Relaxed structures: HfSn2SiO8

In HfSn2SiO8, every Hf atom was replaced by Ti, Ge or Zr. Each began in the structure of HfSn2SiO8, and the atoms and the lattice relaxed within its symmetry.

GeSn2SiO8 (Cmm2), held on the lattice of HfSn2SiO8, relaxed in PBEsol (VASP):
{"group": "Cmm2", "cell": {"a": 6.556, "b": 6.57, "c": 6.173}, "sites": [["Ge", "2a", 0, 0, 0.4884], ["O", "4d", 0.1844, 0, 0.7333], ["O", "4d", 0.2062, 0, 0.2653], ["O", "4e", 0, 0.3086, 0.4724], ["O", "4e", 0, 0.3198, 0.029], ["Si", "2b", 0, 0.5, 0.2572], ["Sn", "2a", 0, 0, 0.0104], ["Sn", "2b", 0, 0.5, 0.744]]}
